PrCoGa3 (C2/m)

The starting structure is that of YbCuGa3 (C2/m), with Yb replaced by Pr, and Cu replaced by Co.

Method
VASP relaxed the atoms and the lattice in PBE, with PBE PAW potentials (Co, Ga_d, Pr_3), a 520 eV cutoff, Gaussian smearing of 0.1 eV and 7×7×4 k-points along the computed cell's own vectors. The spins are collinear and spin–orbit coupling is left out, so no moment has an orbital part. An atom's moment is the part within a sphere round it, so the atoms' moments needn't add up to the cell's.

Computing times, on virtual CPUs of a shared Intel Xeon server
Method | k-points | Work | Runs | Total CPU time
PBE (VASP) | 7×7×4 | 1 cell of 10 atoms, relaxed | 5 | 5.5 h
A total includes any relaxation, mostly from another method's geometry, and further runs for band edges, spin states, other properties or references, whose cells and meshes can differ.

The 4f electrons of Pr are frozen in the core, as in Pr³⁺, so no computed moment includes theirs. By Hund's rules the free ion has 3.2 μB, from spin and orbit together, and a crystal's field can lower that. The PBE formation energy is against the pure elements, each relaxed by the same method, and has no fitted corrections. In a test on known compounds, such values lay typically 0.05 eV per atom from measured enthalpies, and over 0.18 in one case of ten. It doesn't show whether the crystal is stable against other compounds.

Results
Net spin moment of the 10-atom cell, without the 4f electrons of Pr: PBE gives 0.00 μB
Formation energy: PBE gives −0.484 eV/atom
Volume: PBE gives 18.72 Å³ per atom

In PBE the state given has no atom with a moment of 0.1 μB or more, and no gap or one of under 0.1 eV. Its spins started with sizes of 2.5 μB on Co. The crystal was first relaxed from a start with parallel spins, and two other patterns of signs were then tried at that geometry. Both ended with much the same moments as the first. An order that wasn't tried may lie lower. The relaxation kept the symmetry of the atoms and their starting spins. Any distortions of under 0.02 Å were then averaged out.

Structure
The crystal is monoclinic (C2/m). Its 10-atom cell in JSON:
{"lattice_angstrom": [[5.608, -2.1257, -0.2285], [5.608, 2.1257, -0.2285], [-3.1433, 0.0, 7.9794]], "species": ["Co", "Co", "Ga", "Ga", "Ga", "Ga", "Ga", "Ga", "Pr", "Pr"], "fractional": [[0.3645, 0.3645, 0.186], [0.6355, 0.6355, 0.814], [0.7525, 0.7525, 0.1202], [0.2475, 0.2475, 0.8798], [0.2507, 0.2507, 0.3683], [0.7493, 0.7493, 0.6317], [0.4086, 0.4086, 0.7013], [0.5914, 0.5914, 0.2987], [0.0, 0.0, 0.5], [0.0, 0.0, 0.0]]}

Spin moments in μB, without the 4f electrons of Pr, in the same order of atoms:
PBE: 0.00 0.00 0.00 0.00 0.00 0.00 0.00 0.00 0.00 0.00